Crystal record: Ti3NiPt3Bi4 (Cm)

Ti3NiPt3Bi4 was derived from Ti3Pt4Bi4 (I-42m) by replacing 25% of the Pt by Ni in an ordered pattern.

VASP relaxed the cell in HSE06, with PBE PAW potentials (Ti_sv, Ni, Pt, Bi_d), a 450 eV cutoff, Gaussian smearing of 0.02 eV, 25% exact exchange screened at 0.2 1/Å, and energies, forces and stresses corrected to twice the k-points along each axis by r2SCAN's change. A copy was also relaxed with r2SCAN (VASP) and the machine-learned potential SevenNet-0+D3(BJ).

Computing times, on virtual CPUs of a shared Intel Xeon server
Method | k-points | One run
HSE06 (VASP) | 2×2×2 | 7.8 min on 16 CPUs
r2SCAN (VASP) | 5×5×5 | 3.9 min on 16 CPUs
SevenNet-0+D3(BJ) | n/a | under 1 s on 1 CPU
One run is the wall time to compute the 11-atom cell from scratch, at fixed geometry with those k-points, plus any analysis of its bands, orbitals and charges, which differs between methods. Semilocal runs correct the energies, forces and stresses of HSE06 (VASP) for a coarse k-mesh, and a single run's time leaves them out.

The properties listed below are for a state with no moment on Ni. Spin-orbit coupling is left out of the properties listed below, though the crystal holds Bi and Pt. The HSE06 k-mesh is coarse, which can put its gap about 0.1 eV off.

Monoclinic, Cm (No. 8), with a = 8.842 Å, b = 8.834 Å, c = 7.517 Å, β = 125.6°
Ti 2a (0.998, 0, 0.997), 4b (0.497, 0.249, 0.498)
Ni 2a (0.098, 0, 0.740)
Pt 4b (0.130, 0.227, 0.262), 2a (0.637, 0, 0.735)
Bi 4b (0.248, 0.239, 0.991), 2a (0.746, 0, 0.464), 2a (0.270, 0, 0.562)

Property | HSE06 | r2SCAN | SevenNet-0+D3(BJ)
Band gap (eV) | 0.76 | 0.49 | n/a
Formation energy (eV/atom) | −0.593 | −0.523 | −0.434
Volume per atom (Å³) | 21.71 | 22.07 | 21.67
Bulk modulus (GPa) | n/a | n/a | 111
Harmonic-mean electron mass (m_e) | n/a | 0.440 | n/a
Harmonic-mean hole mass (m_e) | n/a | 0.61 | n/a

In HSE06 the gap is indirect; the valence edge is mainly Ti d and Bi p; the conduction edge is mainly Ti d and Pt d.

At 0 K, SevenNet-0+D3(BJ) finds no imaginary vibration at the zone centre. Its HSE06 energy of mixing from Ti3Pt4Bi4 and Ti3Ni4Bi4 in the I-42m structure is +6 meV/atom.